Relaxed structures: Si3N4

In Si3N4, one N atom in 16 (site 4 of 4) was replaced by C or S. All runs used one cell of 28 atoms, in which the atoms and the lattice relaxed.

Si3N4 (P31c), relaxed in PBE (VASP):
{"group": "P31c", "cell": {"a": 7.809, "c": 5.66}, "sites": [["N", "2a", 0, 0, 0.011], ["N", "2b", "1/3", "2/3", 0.359], ["N", "6c", 0.0043, 0.3188, 0.2656], ["N", "6c", 0.0455, 0.6554, 0.0307], ["Si", "6c", 0.0824, 0.5703, 0.3034], ["Si", "6c", 0.0862, 0.2535, 0.0117]]}

C substituting for N (site 4 of 4) in Si3N4 (P31c), 1 in 16, spin-polarized, relaxed in PBE (VASP):
{"group": "P3", "cell": {"a": 7.847, "c": 5.665}, "sites": [["C", "1b", "1/3", "2/3", 0.361], ["N", "1a", 0, 0, 0.0095], ["N", "1a", 0, 0, 0.5116], ["N", "1c", "2/3", "1/3", 0.8639], ["N", "3d", 0.0441, 0.6554, 0.0306], ["N", "3d", 0.3177, 0.0047, 0.261], ["N", "3d", 0.3183, 0.0017, 0.7644], ["N", "3d", 0.394, 0.3419, 0.5325], ["Si", "3d", 0.0718, 0.5637, 0.3038], ["Si", "3d", 0.0859, 0.253, 0.0118], ["Si", "3d", 0.2532, 0.0855, 0.5118], ["Si", "3d", 0.5136, 0.43, 0.8047]]}

S substituting for N (site 4 of 4) in Si3N4 (P31c), 1 in 16, spin-polarized, relaxed in PBE (VASP):
{"group": "P3", "cell": {"a": 7.891, "c": 5.704}, "sites": [["N", "1a", 0, 0, 0.4927], ["N", "1a", 0, 0, 0.9941], ["N", "1c", "2/3", "1/3", 0.1299], ["N", "3d", 0.0009, 0.6842, 0.7427], ["N", "3d", 0.0427, 0.3874, 0.9766], ["N", "3d", 0.319, 0.3177, 0.2369], ["N", "3d", 0.4027, 0.0691, 0.4739], ["S", "1b", "1/3", "2/3", 0.526], ["Si", "3d", 0.0531, 0.4941, 0.7035], ["Si", "3d", 0.0866, 0.8336, 0.9928], ["Si", "3d", 0.2522, 0.1724, 0.4901], ["Si", "3d", 0.5148, 0.0868, 0.2]]}
